Relaxed structures: MgCoGeO4

In MgCoGeO4, one Mg atom in 4 was replaced by Na or In. All runs used one cell of 28 atoms, in which the atoms and the lattice relaxed.

Na substituting for Mg in MgCoGeO4 (Imma), 1 in 4, spin-polarized, relaxed in PBEsol:
{"group": "P2/m", "cell": {"a": 5.88, "b": 5.893, "c": 8.351, "beta": 90.8}, "sites": [["Co", "2m", 0.2474, 0, 0.3886], ["Co", "2n", 0.2484, 0.5, 0.109], ["Ge", "4o", 0.2525, 0.2497, 0.7489], ["Mg", "1d", 0.5, 0, 0], ["Mg", "1f", 0, 0.5, 0.5], ["Mg", "1h", 0.5, 0.5, 0.5], ["Na", "1a", 0, 0, 0], ["O", "2m", 0.0362, 0, 0.7364], ["O", "2m", 0.4788, 0, 0.749], ["O", "2n", 0.0252, 0.5, 0.7481], ["O", "2n", 0.4796, 0.5, 0.7448], ["O", "4o", 0.2514, 0.2647, 0.5245], ["O", "4o", 0.2665, 0.2486, 0.9689]]}

In substituting for Mg in MgCoGeO4 (Imma), 1 in 4, spin-polarized, relaxed in PBEsol:
{"group": "P2/m", "cell": {"a": 5.995, "b": 5.899, "c": 8.422, "beta": 90.95}, "sites": [["Co", "2m", 0.245, 0, 0.1126], ["Co", "2n", 0.2561, 0.5, 0.3783], ["Ge", "4o", 0.2425, 0.2527, 0.7553], ["In", "1g", 0.5, 0, 0.5], ["Mg", "1b", 0, 0.5, 0], ["Mg", "1c", 0, 0, 0.5], ["Mg", "1e", 0.5, 0.5, 0], ["O", "2m", 0.0271, 0, 0.748], ["O", "2m", 0.4665, 0, 0.7568], ["O", "2n", 0.0246, 0.5, 0.7528], ["O", "2n", 0.4653, 0.5, 0.7528], ["O", "4o", 0.241, 0.2421, 0.5287], ["O", "4o", 0.2484, 0.2654, 0.9759]]}
